Relaxed structures: VNi2Al3

Films of VNi2Al3 with (110) faces were cut to different thicknesses. Each has the bulk's composition, and bare surfaces. Indices refer to the conventional cell of the ordered crystal (P4/mmm). The in-plane lattice was held at the bulk's, and all atoms relaxed.

The (110) surface of VNi2Al3 (P4/mmm), 3.9 Å film, relaxed in r2SCAN (VASP):
12
Lattice="9.7359 0 0 0 3.9264 0 0 0 14.9603" pbc="T T F"
Al 4.868 0 6.378
Al 2.013 0 6.485
Al 7.723 0 6.485
Ni 3.463 1.963 6.528
Ni 6.273 1.963 6.528
V 0 1.963 6.736
V 0 0 8.225
Ni 3.463 0 8.432
Ni 6.273 0 8.432
Al 2.013 1.963 8.475
Al 7.723 1.963 8.475
Al 4.868 1.963 8.582

The (110) surface of VNi2Al3 (P4/mmm), 3.9 Å film, relaxed in PBEsol (GPAW):
12
Lattice="9.7494 0 0 0 3.9252 0 0 0 14.9603" pbc="T T F"
Al 4.875 0 6.349
Al 2.002 0 6.475
Al 7.747 0 6.475
Ni 3.472 1.963 6.544
Ni 6.278 1.963 6.544
V 0 1.963 6.737
V 0 0 8.223
Ni 3.472 0 8.416
Ni 6.278 0 8.416
Al 2.002 1.963 8.486
Al 7.747 1.963 8.486
Al 4.875 1.963 8.612

The (110) surface of VNi2Al3 (P4/mmm), 5.9 Å film, spin-polarized, relaxed in r2SCAN (VASP) (doubtful):
18
Lattice="9.7359 0 0 0 3.9264 0 0 0 16.9206" pbc="T T F"
Al 4.868 0 6.267
Al 2.023 0 6.479
Al 7.713 0 6.479
Ni 3.457 1.963 6.554
Ni 6.279 1.963 6.554
V 0 1.963 6.703
V 0 0 8.46
Ni 3.494 0 8.46
Ni 6.242 0 8.46
Al 2.012 1.963 8.46
Al 4.868 1.963 8.46
Al 7.724 1.963 8.46
V 0 1.963 10.218
Al 2.023 0 10.442
Al 7.713 0 10.442
Ni 3.457 1.963 10.366
Ni 6.279 1.963 10.366
Al 4.868 0 10.654

The (110) surface of VNi2Al3 (P4/mmm), 5.9 Å film, spin-polarized, relaxed in PBEsol (GPAW) (doubtful):
18
Lattice="9.7494 0 0 0 3.9252 0 0 0 16.9206" pbc="T T F"
Al 4.875 0 6.27
Al 1.982 0 6.475
Al 7.768 0 6.475
Ni 3.449 1.963 6.554
Ni 6.3 1.963 6.554
V 0 1.963 6.779
V 0 0 8.46
Ni 3.493 0 8.46
Ni 6.256 0 8.46
Al 2.006 1.963 8.46
Al 4.875 1.963 8.46
Al 7.743 1.963 8.46
V 0 1.963 10.142
Al 1.982 0 10.446
Al 7.768 0 10.446
Ni 3.449 1.963 10.367
Ni 6.3 1.963 10.367
Al 4.875 0 10.651

The (110) surface of VNi2Al3 (P4/mmm), 7.8 Å film, relaxed in r2SCAN (VASP):
24
Lattice="9.7359 0 0 0 3.9264 0 0 0 18.8809" pbc="T T F"
Al 4.868 0 6.349
Al 1.949 0 6.441
Al 7.786 0 6.441
Ni 3.391 1.963 6.566
Ni 6.345 1.963 6.566
V 0 1.963 6.728
V 0 0 8.413
Al 4.868 1.963 8.42
Ni 3.412 0 8.48
Ni 6.324 0 8.48
Al 1.924 1.963 8.468
Al 7.812 1.963 8.468
Al 1.924 0 10.413
Al 7.812 0 10.413
Ni 3.412 1.963 10.401
Ni 6.324 1.963 10.401
Al 4.868 0 10.461
V 0 1.963 10.468
V 0 0 12.153
Ni 3.391 0 12.315
Ni 6.345 0 12.315
Al 1.949 1.963 12.44
Al 7.786 1.963 12.44
Al 4.868 1.963 12.532

The (110) surface of VNi2Al3 (P4/mmm), 7.8 Å film, relaxed in PBEsol (GPAW):
24
Lattice="9.7494 0 0 0 3.9252 0 0 0 18.8809" pbc="T T F"
Al 4.875 0 6.338
Al 1.933 0 6.433
Al 7.816 0 6.433
Ni 3.388 1.963 6.567
Ni 6.361 1.963 6.567
V 0 1.963 6.747
V 0 0 8.412
Al 4.875 1.963 8.42
Ni 3.416 0 8.476
Ni 6.334 0 8.476
Al 1.92 1.963 8.471
Al 7.83 1.963 8.471
Al 1.92 0 10.41
Al 7.83 0 10.41
Ni 3.416 1.963 10.405
Ni 6.334 1.963 10.405
Al 4.875 0 10.461
V 0 1.963 10.469
V 0 0 12.134
Ni 3.388 0 12.314
Ni 6.361 0 12.314
Al 1.933 1.963 12.448
Al 7.816 1.963 12.448
Al 4.875 1.963 12.542
